Relaxed structures: NbP

Films of NbP with (110) faces were cut to different thicknesses. Each has the bulk's composition, and bare surfaces. The in-plane lattice was held at the bulk's, and all atoms relaxed.

The (110) surface of NbP (I41md), 3.5 Å film, relaxed in PBE (VASP):
6
Lattice="4.7256 0 0 -2.3628 5.7221 0 0 0 15.3655" pbc="T T F"
P 0.058 4.672 6.286
Nb -2.281 5.711 6.876
P 3.544 2.044 7.683
Nb 1.181 2.966 7.683
Nb -0.082 5.711 8.489
P 2.305 4.672 9.079

The (110) surface of NbP (I41md), 4.7 Å film, relaxed in PBE (VASP):
8
Lattice="4.7256 0 0 -2.3628 5.7221 0 0 0 16.5483" pbc="T T F"
P 0.141 4.832 6.373
Nb -2.239 5.614 7.005
P 3.368 1.901 7.253
Nb 1.093 2.928 7.746
Nb 2.275 0.067 8.802
P 2.186 4.762 9.296
Nb -1.058 2.753 9.543
P 1.322 1.971 10.175

The (110) surface of NbP (I41md), 5.9 Å film, relaxed in PBE (VASP):
10
Lattice="4.7256 0 0 -2.3628 5.7221 0 0 0 17.731" pbc="T T F"
P 0.009 4.714 6.452
Nb 2.342 5.683 6.657
P 3.504 1.961 7.51
Nb 1.146 2.893 7.843
Nb 2.363 0.022 8.866
P 2.363 4.801 8.866
Nb -1.146 2.893 9.888
P 1.222 1.961 10.221
Nb -2.342 5.683 11.074
P -0.009 4.714 11.279

The (110) surface of NbP (I41md), 7.1 Å film, relaxed in PBE (VASP):
12
Lattice="4.7256 0 0 -2.3628 5.7221 0 0 0 18.9138" pbc="T T F"
P 0.015 4.754 6.442
Nb 2.364 5.669 6.697
P 3.543 1.971 7.545
Nb 1.179 2.904 7.745
P 2.339 4.764 8.909
Nb 0.012 5.712 8.878
P 1.158 1.903 10.005
Nb -1.17 2.851 10.035
Nb -0.002 0.043 11.169
P -0.001 4.832 11.368
Nb 1.182 2.808 12.217
P 3.559 1.893 12.471
